Relaxed structures: BaSrTi2O6

One point defect at a time was put into BaSrTi2O6: O vacancy (site 1 of 4); O vacancy (site 3 of 4); Ti vacancy (6-fold site). The perfect cell has 30 atoms. Its lattice was held, and the atoms relaxed.

BaSrTi2O6 (P4mm), relaxed in PBE:
{"group": "P4mm", "cell": {"a": 3.957, "c": 8.176}, "sites": [["Ba", "1b", 0.5, 0.5, 0.7938], ["O", "1a", 0, 0, 0.2788], ["O", "1a", 0, 0, 0.7702], ["O", "2c", 0, 0.5, 0.0377], ["O", "2c", 0, 0.5, 0.5211], ["Sr", "1b", 0.5, 0.5, 0.298], ["Ti", "1a", 0, 0, 0.0574], ["Ti", "1a", 0, 0, 0.5441]]}

A neutral O vacancy (site 1 of 4) in BaSrTi2O6 (P4mm), 30-atom cell, spin-polarized, relaxed in PBE:
29
Lattice="-3.9575 -3.9575 0 0 0 -8.1761 7.915 -3.9575 0" pbc="T T T"
O 2.01 -4.119 -7.851
O 5.936 -3.957 -7.881
O -2.01 -3.796 -7.851
O 0.119 -1.988 -7.861
O 3.838 -1.97 -7.861
Ti 3.942 -3.82 -7.758
Ti 0.015 -0.137 -7.758
Ti 0 -3.957 -7.746
O 3.94 -7.793 -5.93
O 3.975 -4.08 -5.93
O 0 -3.957 -5.885
Sr 1.974 -5.921 -5.69
Sr -1.974 -1.994 -5.69
Sr 1.979 -1.979 -5.691
O 3.957 -5.936 -3.859
O -1.984 -3.96 -3.896
O 1.984 -3.955 -3.896
O 5.936 -3.957 -3.88
O -0.002 -1.962 -3.917
O 3.96 -1.996 -3.917
Ti 0 -3.957 -3.767
Ti 3.953 -7.9 -3.733
Ti 3.962 -3.973 -3.733
O 3.962 -7.899 -1.817
Ba 1.962 -5.934 -1.755
O 0 -3.957 -1.848
O 3.953 -3.973 -1.817
Ba -1.962 -1.981 -1.755
Ba 1.979 -1.979 -1.766

A neutral O vacancy (site 3 of 4) in BaSrTi2O6 (P4mm), 30-atom cell, spin-polarized, relaxed in PBE:
29
Lattice="-3.9575 -3.9575 0 0 0 -8.1761 7.915 -3.9575 0" pbc="T T T"
O 3.957 -5.936 -7.898
O -1.981 -3.953 -7.825
Ti 0 -3.957 -7.755
O 1.981 -3.962 -7.825
O 5.936 -3.957 -7.813
O 0.003 -1.954 -7.802
O 3.954 -2.004 -7.802
Ti 3.954 -7.887 -7.715
Ti 3.961 -3.985 -7.715
Sr 1.934 -5.925 -5.86
O 0 -3.957 -5.862
Sr -1.934 -1.99 -5.86
Sr 1.979 -1.979 -5.873
O 3.96 -7.794 -5.836
O 3.955 -4.078 -5.836
O 2.008 -4.146 -3.875
O 5.936 -3.957 -3.897
O -2.008 -3.769 -3.875
O 0.144 -1.982 -3.937
O 3.813 -1.975 -3.937
Ti 0 -3.957 -3.779
Ti 3.936 -3.816 -3.767
Ti 0.021 -0.142 -3.767
O 3.953 -7.871 -1.887
O 3.962 -4.002 -1.887
O 0 -3.957 -1.827
Ba 1.963 -5.931 -1.663
Ba -1.963 -1.984 -1.663
Ba 1.979 -1.979 -1.651
